Relaxed structures: Ta3AlC2

One point defect at a time was put into Ta3AlC2: C-on-Al antisite; Ta vacancy (3-fold site). The perfect cell has 48 atoms. Its lattice was held, and the atoms relaxed.

A neutral C-on-Al antisite in Ta3AlC2 (P63/mmc), 48-atom cell, relaxed in r2SCAN (VASP):
{"group": "P-6m2", "cell": {"a": 6.18, "c": 19.211}, "sites": [["Al", "1b", 0, 0, 0.5], ["Al", "3j", 0.5046, 0.0092, 0], ["Al", "3k", 0.5001, 0.0002, 0.5], ["C", "1a", 0, 0, 0], ["C", "2h", "1/3", "2/3", 0.1753], ["C", "2i", "2/3", "1/3", 0.3153], ["C", "6n", 0.1669, 0.3338, 0.3153], ["C", "6n", 0.3319, 0.166, 0.1782], ["Ta", "2g", 0, 0, 0.2468], ["Ta", "2h", "1/3", "2/3", 0.3819], ["Ta", "2i", "2/3", "1/3", 0.1137], ["Ta", "6n", 0.0002, 0.5001, 0.2464], ["Ta", "6n", 0.1624, 0.3247, 0.11], ["Ta", "6n", 0.3337, 0.1668, 0.3818]]}

A neutral C-on-Al antisite in Ta3AlC2 (P63/mmc), 48-atom cell, relaxed in PBEsol (VASP):
{"group": "P-6m2", "cell": {"a": 6.154, "c": 19.127}, "sites": [["Al", "1f", "2/3", "1/3", 0.5], ["Al", "3j", 0.172, 0.3439, 0], ["Al", "3k", 0.1668, 0.3336, 0.5], ["C", "1e", "2/3", "1/3", 0], ["C", "2g", 0, 0, 0.1751], ["C", "2h", "1/3", "2/3", 0.3152], ["C", "6n", 0.3328, 0.1664, 0.3153], ["C", "6n", 0.501, 0.0019, 0.1779], ["Ta", "2g", 0, 0, 0.3814], ["Ta", "2h", "1/3", "2/3", 0.114], ["Ta", "2i", "2/3", "1/3", 0.2467], ["Ta", "6n", 0.0004, 0.5002, 0.3812], ["Ta", "6n", 0.1664, 0.3329, 0.2462], ["Ta", "6n", 0.3417, 0.1709, 0.11]]}

A neutral Ta vacancy (3-fold site) in Ta3AlC2 (P63/mmc), 48-atom cell, relaxed in r2SCAN (VASP):
{"group": "P3m1", "cell": {"a": 6.18, "c": 19.211}, "sites": [["Al", "1b", "1/3", "2/3", 0.2472], ["Al", "1b", "1/3", "2/3", 0.7508], ["Al", "3d", 0.3188, 0.1594, 0.2471], ["Al", "3d", 0.3348, 0.1674, 0.7509], ["C", "1a", 0, 0, 0.5682], ["C", "1a", 0, 0, 0.932], ["C", "1c", "2/3", "1/3", 0.0716], ["C", "1c", "2/3", "1/3", 0.431], ["C", "3d", 0.0002, 0.5001, 0.5682], ["C", "3d", 0.1672, 0.3343, 0.431], ["C", "3d", 0.1686, 0.3373, 0.0697], ["C", "3d", 0.5007, 0.0013, 0.9323], ["Ta", "1a", 0, 0, 0.365], ["Ta", "1b", "1/3", "2/3", 0.4998], ["Ta", "1b", "1/3", "2/3", 0.9938], ["Ta", "1c", "2/3", "1/3", 0.6344], ["Ta", "1c", "2/3", "1/3", 0.8686], ["Ta", "3d", 0.0077, 0.5039, 0.131], ["Ta", "3d", 0.1662, 0.3323, 0.8675], ["Ta", "3d", 0.1665, 0.3329, 0.6347], ["Ta", "3d", 0.3309, 0.1654, 0.0043], ["Ta", "3d", 0.3332, 0.1666, 0.4991], ["Ta", "3d", 0.5002, 0.0004, 0.3655]]}

A neutral Ta vacancy (3-fold site) in Ta3AlC2 (P63/mmc), 48-atom cell, relaxed in PBEsol (VASP):
{"group": "P3m1", "cell": {"a": 6.154, "c": 19.127}, "sites": [["Al", "1b", "1/3", "2/3", 0.2471], ["Al", "1b", "1/3", "2/3", 0.7509], ["Al", "3d", 0.3194, 0.1597, 0.2468], ["Al", "3d", 0.3344, 0.1672, 0.7509], ["C", "1a", 0, 0, 0.5683], ["C", "1a", 0, 0, 0.9322], ["C", "1c", "2/3", "1/3", 0.0714], ["C", "1c", "2/3", "1/3", 0.4309], ["C", "3d", 0.0002, 0.5001, 0.5683], ["C", "3d", 0.1671, 0.3342, 0.4308], ["C", "3d", 0.1674, 0.3349, 0.0702], ["C", "3d", 0.5005, 0.0011, 0.9323], ["Ta", "1a", 0, 0, 0.3653], ["Ta", "1b", "1/3", "2/3", 0.4996], ["Ta", "1b", "1/3", "2/3", 0.9948], ["Ta", "1c", "2/3", "1/3", 0.6341], ["Ta", "1c", "2/3", "1/3", 0.869], ["Ta", "3d", 0.0074, 0.5037, 0.1305], ["Ta", "3d", 0.1663, 0.3325, 0.8682], ["Ta", "3d", 0.1665, 0.333, 0.6343], ["Ta", "3d", 0.3315, 0.1657, 0.0037], ["Ta", "3d", 0.3332, 0.1666, 0.4991], ["Ta", "3d", 0.5002, 0.0003, 0.3657]]}
